Ti2NbCo2Al3 (Pmm2)

The starting structure is that of Ti3Al5 (Pmmm), with 1/3 of the Ti replaced by Nb and 2/5 of the Al replaced by Co in one ordered arrangement.

We optimised the atoms and lattice with plane-wave PBE in VASP, keeping the symmetry. For comparison we relaxed it with the machine-learned potential PET-OMat-S.

Computing times, on virtual CPUs of a shared server
Method | k-points | One run
PBE (VASP) | 10×10×6 | 2.6 min on 12 CPUs
PET-OMat-S | n/a | under 1 s on 1 CPU
One run is the wall time to compute the 8-atom cell from scratch, at fixed geometry with those k-points, plus any analysis of its bands, orbitals and charges, which differs between methods.

The density of states is a broadened average over interpolated bands, and can be 20% or more from the value at the Fermi level itself. The spins were started parallel, and another order may lie lower. The k-mesh alone can make changes of about 3% in the density of states, so its trend here is hardly resolved.

The crystal is orthorhombic (Pmm2). Its primitive cell in fractional coordinates:
a, b, c = 4.041, 4.029, 7.195 Å; α, β, γ = 90°, 90°, 90°
Al 0 0 0.0044
Al 0.5 0 0.2887
Al 0.5 0 0.7079
Ti 0 0.5 0.2795
Ti 0.5 0.5 0.0026
Co 0 0 0.5003
Co 0.5 0.5 0.4872
Nb 0 0.5 0.7292

Formation energy (eV/atom): PBE gives −0.357, PET-OMat-S gives −0.360
Spin moment per atom (μB): PBE gives 0.16
Volume per atom (Å³): PBE gives 14.64, PET-OMat-S gives 14.63
Bulk modulus (GPa): PET-OMat-S gives 134
Density of states at E_F (states/eV per atom): PBE gives 0.86

It has no band gap in PBE, and the states at the Fermi level are mainly Ti d and Co d.

At 0 K, PET-OMat-S finds no imaginary vibration in a supercell of 32 atoms.